Relaxed structures: IrRh2Ni5

In IrRh2Ni5, a fraction x of the Ni atoms was replaced by Co. Every composition used one cell of 8 atoms with 5 of these sites, and the atoms and the lattice relaxed.

IrRh2Co3Ni2 (C2/m), spin-polarized, relaxed in PBEsol (VASP):
{"group": "C2/m", "cell": {"a": 7.094, "b": 7.294, "c": 5.078, "beta": 134.24}, "sites": [["Co", "2d", 0, 0.5, 0.5], ["Co", "4e", 0.25, 0.25, 0], ["Ir", "2b", 0, 0.5, 0], ["Ni", "2a", 0, 0, 0], ["Ni", "2c", 0, 0, 0.5], ["Rh", "4f", 0.25, 0.25, 0.5]]}

IrRh2Co4Ni (I4/mmm), spin-polarized, relaxed in PBEsol (VASP):
{"group": "I4/mmm", "cell": {"a": 5.142, "c": 7.101}, "sites": [["Co", "8f", 0.25, 0.25, 0.25], ["Ir", "2b", 0, 0, 0.5], ["Ni", "2a", 0, 0, 0], ["Rh", "4c", 0, 0.5, 0]]}

IrRh2Co5 (I4/mmm), spin-polarized, relaxed in PBEsol (VASP):
{"group": "I4/mmm", "cell": {"a": 5.156, "c": 7.069}, "sites": [["Co", "2a", 0, 0, 0], ["Co", "8f", 0.25, 0.25, 0.25], ["Ir", "2b", 0, 0, 0.5], ["Rh", "4c", 0, 0.5, 0]]}
